Orthorhombic Pt2HgV2O8 from first principles

The starting structure is that of Pd2HgP2O8 (Fddd), with P replaced by V, and Pd replaced by Pt.

Method
VASP relaxed the atoms and the lattice in PBE+U, with PBE PAW potentials (O, V_pv, Pt, Hg), a 520 eV cutoff, Gaussian smearing of 0.05 eV, U = 3.25 eV on V d and 4×4×4 k-points along the computed cell's own vectors. r2SCAN was run once at that geometry, with no U, from the same starting spins. The spins are collinear and spin–orbit coupling is left out, so no moment has an orbital part. An atom's moment is the part within a sphere round it, so the atoms' moments needn't add up to the cell's.

Computing times, on virtual CPUs of a shared Intel Xeon server
Method | k-points | Work | Runs | Total CPU time
PBE+U (VASP) | 4×4×4 | 1 cell of 26 atoms, relaxed | 5 | 5.1 h
r2SCAN (VASP) | 4×4×4 | 1 cell of 26 atoms, fixed geometry | 1 | 3.4 h
A total includes any relaxation, mostly from another method's geometry, and further runs for band edges, spin states, other properties or references, whose cells and meshes can differ.

The PBE+U formation energy is against the pure elements, each relaxed by the same method but with no U on V. It includes the fitted corrections of Wang et al. (2021) that the Materials Project uses: −0.687 eV for each O and −1.700 eV for each V. In a test on known compounds, such values lay typically 0.05 eV per atom from measured enthalpies, and over 0.18 in one case of ten. It doesn't show whether the crystal is stable against other compounds.

Structure
The crystal is orthorhombic (Fddd). Its 26-atom cell in fractional coordinates:
a, b, c = 10.45, 9.158, 7.174 Å; α, β, γ = 78.53°, 59.19°, 42.28°
O 0.7161 0.0891 0.8026
O 0.3922 0.8026 0.0891
O 0.8026 0.3922 0.7161
O 0.0891 0.7161 0.3922
O 0.5339 0.1609 0.4474
O 0.8578 0.4474 0.1609
O 0.4474 0.8578 0.5339
O 0.1609 0.5339 0.8578
O 0.156 0.8879 0.5823
O 0.3738 0.5823 0.8879
O 0.5823 0.3738 0.156
O 0.8879 0.156 0.3738
O 0.094 0.3621 0.6677
O 0.8762 0.6677 0.3621
O 0.6677 0.8762 0.094
O 0.3621 0.094 0.8762
V 0.9627 0.9627 0.5373
V 0.5373 0.5373 0.9627
V 0.2873 0.2873 0.7127
V 0.7127 0.7127 0.2873
Pt 0.125 0.625 0.125
Pt 0.125 0.125 0.625
Pt 0.125 0.125 0.125
Pt 0.625 0.125 0.125
Hg 0.75 0.75 0.75
Hg 0.5 0.5 0.5

Spin moments in μB, in the same order of atoms:
PBE+U: 0.00 0.00 0.00 0.00 0.00 0.00 0.00 0.00 0.00 0.00 0.00 0.00 0.00 0.00 0.00 0.00 0.00 0.00 0.00 0.00 0.00 0.00 0.00 0.00 0.00 0.00
r2SCAN: 0.00 0.00 0.00 0.00 0.00 0.00 0.00 0.00 0.00 0.00 0.00 0.00 0.00 0.00 0.00 0.00 0.00 0.00 0.00 0.00 0.00 0.00 0.00 0.00 0.00 0.00

Results
Property | Method and value
Net spin moment of the 26-atom cell | PBE+U gives 0.00 μB, r2SCAN gives 0.00 μB
Formation energy | PBE+U gives −1.522 eV/atom
Volume | PBE+U gives 14.50 Å³ per atom

In PBE+U the state given has no atom with a moment of 0.1 μB or more, and a gap at the computed k-points. Its spins started with sizes of 3 μB on V. The crystal was first relaxed from a start with parallel spins, and two other patterns of signs were then tried at that geometry. Both ended with much the same moments as the first. An order that wasn't tried may lie lower. The relaxation kept the symmetry of the atoms and their starting spins. Any distortions of under 0.02 Å were then averaged out.